GdAu2Al (Pnma)

The starting structure is that of GdPd2Ga (Pnma), with Pd replaced by Au, and Ga replaced by Al.

Method
VASP relaxed the atoms and the lattice in PBE+U, with PBE PAW potentials (Al, Gd, Au), a 520 eV cutoff, Gaussian smearing of 0.1 eV, U = 6 eV on Gd f and 4×4×5 k-points along the computed cell's own vectors. The spins are collinear and spin–orbit coupling is left out, so no moment has an orbital part. An atom's moment is the part within a sphere round it, so the atoms' moments needn't add up to the cell's. In a test, a search of spin orders like the one below ended with antiparallel spins for three in four known antiferromagnets, and with parallel ones for seven in eight ferromagnets.

Computing times, on virtual CPUs of a shared server
Method | k-points | Work | Runs | Total CPU time
PBE+U (VASP) | 4×4×5 | 1 cell of 16 atoms, relaxed | 8 | 20 h
A total includes any relaxation, mostly from another method's geometry, and further runs for band edges, spin states, other properties or references, whose cells and meshes can differ.

The PBE+U formation energy is against the pure elements, each relaxed by the same method, and has no fitted corrections. In a test on known compounds, such values lay typically 0.05 eV per atom from measured enthalpies, and over 0.18 in one case of ten. It doesn't show whether the crystal is stable against other compounds.

Structure
The crystal is orthorhombic (Pnma). Its 16-atom cell in JSON:
{"lattice_angstrom": [[7.9958, 0.0, 0.0], [0.0, 7.1524, 0.0], [0.0, 0.0, 5.7273]], "species": ["Al", "Al", "Al", "Al", "Gd", "Gd", "Gd", "Gd", "Au", "Au", "Au", "Au", "Au", "Au", "Au", "Au"], "fractional": [[0.1119, 0.75, 0.6478], [0.6119, 0.75, 0.8522], [0.8881, 0.25, 0.3522], [0.3881, 0.25, 0.1478], [0.4522, 0.75, 0.3511], [0.9522, 0.75, 0.1489], [0.5478, 0.25, 0.6489], [0.0478, 0.25, 0.8511], [0.322, 0.5485, 0.892], [0.822, 0.9515, 0.608], [0.678, 0.0485, 0.108], [0.178, 0.4515, 0.392], [0.678, 0.4515, 0.108], [0.178, 0.0485, 0.392], [0.322, 0.9515, 0.892], [0.822, 0.5485, 0.608]]}

Spin moments in μB, in the same order of atoms:
PBE+U: 0.00 0.00 0.00 0.00 6.94 −6.94 6.94 −6.94 0.00 0.00 0.00 0.00 0.00 0.00 0.00 0.00

Results
Property | Method and value
Net spin moment of the 16-atom cell | PBE+U gives 0.00 μB
Formation energy | PBE+U gives −0.730 eV/atom
Volume | PBE+U gives 20.47 Å³ per atom

In PBE+U the state given has antiparallel spins that cancel, and no gap or one of under 0.1 eV. Its spins started with sizes of 7 μB on Gd. The crystal was first relaxed from a start with parallel spins, and two other patterns of signs were then tried at that geometry. The lower lay 2 meV per atom of Gd below the first state, so it was relaxed in its turn and is the one given. The first had parallel spins, with a net moment of 29.20 μB for this cell. So small a difference leaves the true order open. The relaxation kept the symmetry of the atoms and their starting spins. Any distortions of under 0.02 Å were then averaged out.